Relaxed structures: FeIr4In3

Biaxial strain was applied to FeIr4In3 in the (001) plane. Positive strain is tensile. The atoms and the rest of the lattice relaxed, so that the only stress is the imposed one.

FeIr4In3 (P4/mmm), spin-polarized, relaxed in GAM (VASP) (doubtful: it relaxed to a cell whose proportions differ from the given one's by over 8%):
{"group": "P4/mmm", "cell": {"a": 4.471, "c": 6.586}, "sites": [["Fe", "1a", 0, 0, 0], ["In", "1b", 0, 0, 0.5], ["In", "1c", 0.5, 0.5, 0], ["In", "1d", 0.5, 0.5, 0.5], ["Ir", "4i", 0, 0.5, 0.2402]]}

FeIr4In3 (P4/mmm), -2.4% biaxial strain in the (001) plane, spin-polarized, relaxed in PBEsol (VASP) (doubtful):
{"group": "P4/mmm", "cell": {"a": 4.117, "c": 7.321}, "sites": [["Fe", "1a", 0, 0, 0], ["In", "1b", 0, 0, 0.5], ["In", "1c", 0.5, 0.5, 0], ["In", "1d", 0.5, 0.5, 0.5], ["Ir", "4i", 0, 0.5, 0.238]]}

FeIr4In3 (P4/mmm), -2.4% biaxial strain in the (001) plane, spin-polarized, relaxed in LDA (our DFT code) (doubtful):
{"group": "P4/mmm", "cell": {"a": 4.075, "c": 7.287}, "sites": [["Fe", "1a", 0, 0, 0], ["In", "1b", 0, 0, 0.5], ["In", "1c", 0.5, 0.5, 0], ["In", "1d", 0.5, 0.5, 0.5], ["Ir", "4i", 0, 0.5, 0.2376]]}

FeIr4In3 (P4/mmm), -2.4% biaxial strain in the (001) plane, spin-polarized, relaxed in GAM (VASP) (doubtful: it relaxed to a cell whose proportions differ from the given one's by over 8%):
{"group": "P4/mmm", "cell": {"a": 4.366, "c": 6.864}, "sites": [["Fe", "1a", 0, 0, 0], ["In", "1b", 0, 0, 0.5], ["In", "1c", 0.5, 0.5, 0], ["In", "1d", 0.5, 0.5, 0.5], ["Ir", "4i", 0, 0.5, 0.2393]]}

FeIr4In3 (P4/mmm), -2.4% biaxial strain in the (001) plane, spin-polarized, relaxed in r2SCAN (our DFT code) (doubtful):
{"group": "P4/mmm", "cell": {"a": 4.175, "c": 7.226}, "sites": [["Fe", "1a", 0, 0, 0], ["In", "1b", 0, 0, 0.5], ["In", "1c", 0.5, 0.5, 0], ["In", "1d", 0.5, 0.5, 0.5], ["Ir", "4i", 0, 0.5, 0.2381]]}

FeIr4In3 (P4/mmm), -1.2% biaxial strain in the (001) plane, spin-polarized, relaxed in PBEsol (VASP) (doubtful):
{"group": "P4/mmm", "cell": {"a": 4.168, "c": 7.194}, "sites": [["Fe", "1a", 0, 0, 0], ["In", "1b", 0, 0, 0.5], ["In", "1c", 0.5, 0.5, 0], ["In", "1d", 0.5, 0.5, 0.5], ["Ir", "4i", 0, 0.5, 0.2375]]}

FeIr4In3 (P4/mmm), -1.2% biaxial strain in the (001) plane, spin-polarized, relaxed in LDA (our DFT code) (doubtful):
{"group": "P4/mmm", "cell": {"a": 4.125, "c": 7.16}, "sites": [["Fe", "1a", 0, 0, 0], ["In", "1b", 0, 0, 0.5], ["In", "1c", 0.5, 0.5, 0], ["In", "1d", 0.5, 0.5, 0.5], ["Ir", "4i", 0, 0.5, 0.2373]]}

FeIr4In3 (P4/mmm), -1.2% biaxial strain in the (001) plane, spin-polarized, relaxed in GAM (VASP) (doubtful: it relaxed to a cell whose proportions differ from the given one's by over 8%):
{"group": "P4/mmm", "cell": {"a": 4.42, "c": 6.72}, "sites": [["Fe", "1a", 0, 0, 0], ["In", "1b", 0, 0, 0.5], ["In", "1c", 0.5, 0.5, 0], ["In", "1d", 0.5, 0.5, 0.5], ["Ir", "4i", 0, 0.5, 0.2397]]}

FeIr4In3 (P4/mmm), -1.2% biaxial strain in the (001) plane, spin-polarized, relaxed in r2SCAN (our DFT code) (doubtful):
{"group": "P4/mmm", "cell": {"a": 4.227, "c": 7.108}, "sites": [["Fe", "1a", 0, 0, 0], ["In", "1b", 0, 0, 0.5], ["In", "1c", 0.5, 0.5, 0], ["In", "1d", 0.5, 0.5, 0.5], ["Ir", "4i", 0, 0.5, 0.2378]]}

FeIr4In3 (P4/mmm), +1.2% biaxial strain in the (001) plane, spin-polarized, relaxed in PBEsol (VASP) (doubtful):
{"group": "P4/mmm", "cell": {"a": 4.269, "c": 6.956}, "sites": [["Fe", "1a", 0, 0, 0], ["In", "1b", 0, 0, 0.5], ["In", "1c", 0.5, 0.5, 0], ["In", "1d", 0.5, 0.5, 0.5], ["Ir", "4i", 0, 0.5, 0.2371]]}

FeIr4In3 (P4/mmm), +1.2% biaxial strain in the (001) plane, spin-polarized, relaxed in LDA (our DFT code) (doubtful):
{"group": "P4/mmm", "cell": {"a": 4.225, "c": 6.926}, "sites": [["Fe", "1a", 0, 0, 0], ["In", "1b", 0, 0, 0.5], ["In", "1c", 0.5, 0.5, 0], ["In", "1d", 0.5, 0.5, 0.5], ["Ir", "4i", 0, 0.5, 0.2368]]}

FeIr4In3 (P4/mmm), +1.2% biaxial strain in the (001) plane, spin-polarized, relaxed in GAM (VASP) (doubtful: it relaxed to a cell whose proportions differ from the given one's by over 8%):
{"group": "P4/mmm", "cell": {"a": 4.527, "c": 6.435}, "sites": [["Fe", "1a", 0, 0, 0], ["In", "1b", 0, 0, 0.5], ["In", "1c", 0.5, 0.5, 0], ["In", "1d", 0.5, 0.5, 0.5], ["Ir", "4i", 0, 0.5, 0.2408]]}

FeIr4In3 (P4/mmm), +1.2% biaxial strain in the (001) plane, spin-polarized, relaxed in r2SCAN (our DFT code) (doubtful):
{"group": "P4/mmm", "cell": {"a": 4.329, "c": 6.845}, "sites": [["Fe", "1a", 0, 0, 0], ["In", "1b", 0, 0, 0.5], ["In", "1c", 0.5, 0.5, 0], ["In", "1d", 0.5, 0.5, 0.5], ["Ir", "4i", 0, 0.5, 0.2379]]}

FeIr4In3 (P4/mmm), +2.4% biaxial strain in the (001) plane, spin-polarized, relaxed in PBEsol (VASP) (doubtful):
{"group": "P4/mmm", "cell": {"a": 4.32, "c": 6.814}, "sites": [["Fe", "1a", 0, 0, 0], ["In", "1b", 0, 0, 0.5], ["In", "1c", 0.5, 0.5, 0], ["In", "1d", 0.5, 0.5, 0.5], ["Ir", "4i", 0, 0.5, 0.2373]]}

FeIr4In3 (P4/mmm), +2.4% biaxial strain in the (001) plane, spin-polarized, relaxed in LDA (our DFT code) (doubtful):
{"group": "P4/mmm", "cell": {"a": 4.275, "c": 6.788}, "sites": [["Fe", "1a", 0, 0, 0], ["In", "1b", 0, 0, 0.5], ["In", "1c", 0.5, 0.5, 0], ["In", "1d", 0.5, 0.5, 0.5], ["Ir", "4i", 0, 0.5, 0.237]]}

FeIr4In3 (P4/mmm), +2.4% biaxial strain in the (001) plane, spin-polarized, relaxed in GAM (VASP) (doubtful: it relaxed to a cell whose proportions differ from the given one's by over 8%):
{"group": "P4/mmm", "cell": {"a": 4.581, "c": 6.315}, "sites": [["Fe", "1a", 0, 0, 0], ["In", "1b", 0, 0, 0.5], ["In", "1c", 0.5, 0.5, 0], ["In", "1d", 0.5, 0.5, 0.5], ["Ir", "4i", 0, 0.5, 0.2415]]}

FeIr4In3 (P4/mmm), +2.4% biaxial strain in the (001) plane, spin-polarized, relaxed in r2SCAN (our DFT code) (doubtful):
{"group": "P4/mmm", "cell": {"a": 4.381, "c": 6.692}, "sites": [["Fe", "1a", 0, 0, 0], ["In", "1b", 0, 0, 0.5], ["In", "1c", 0.5, 0.5, 0], ["In", "1d", 0.5, 0.5, 0.5], ["Ir", "4i", 0, 0.5, 0.2381]]}

FeIr4In3 (P4/mmm), +2.4% biaxial strain in the (001) plane, other dimensions held, spin-polarized, relaxed in PBEsol (VASP) (doubtful):
{"group": "P4/mmm", "cell": {"a": 4.32, "c": 7.077}, "sites": [["Fe", "1a", 0, 0, 0], ["In", "1b", 0, 0, 0.5], ["In", "1c", 0.5, 0.5, 0], ["In", "1d", 0.5, 0.5, 0.5], ["Ir", "4i", 0, 0.5, 0.2364]]}

FeIr4In3 (P4/mmm), +2.4% biaxial strain in the (001) plane, other dimensions held, spin-polarized, relaxed in LDA (our DFT code) (doubtful):
{"group": "P4/mmm", "cell": {"a": 4.275, "c": 7.043}, "sites": [["Fe", "1a", 0, 0, 0], ["In", "1b", 0, 0, 0.5], ["In", "1c", 0.5, 0.5, 0], ["In", "1d", 0.5, 0.5, 0.5], ["Ir", "4i", 0, 0.5, 0.2361]]}

FeIr4In3 (P4/mmm), +2.4% biaxial strain in the (001) plane, other dimensions held, spin-polarized, relaxed in GAM (VASP) (doubtful: it relaxed to a cell whose proportions differ from the given one's by over 8%):
{"group": "P4/mmm", "cell": {"a": 4.581, "c": 6.579}, "sites": [["Fe", "1a", 0, 0, 0], ["In", "1b", 0, 0, 0.5], ["In", "1c", 0.5, 0.5, 0], ["In", "1d", 0.5, 0.5, 0.5], ["Ir", "4i", 0, 0.5, 0.2401]]}

FeIr4In3 (P4/mmm), +2.4% biaxial strain in the (001) plane, other dimensions held, spin-polarized, relaxed in r2SCAN (our DFT code) (doubtful):
{"group": "P4/mmm", "cell": {"a": 4.381, "c": 6.987}, "sites": [["Fe", "1a", 0, 0, 0], ["In", "1b", 0, 0, 0.5], ["In", "1c", 0.5, 0.5, 0], ["In", "1d", 0.5, 0.5, 0.5], ["Ir", "4i", 0, 0.5, 0.2371]]}
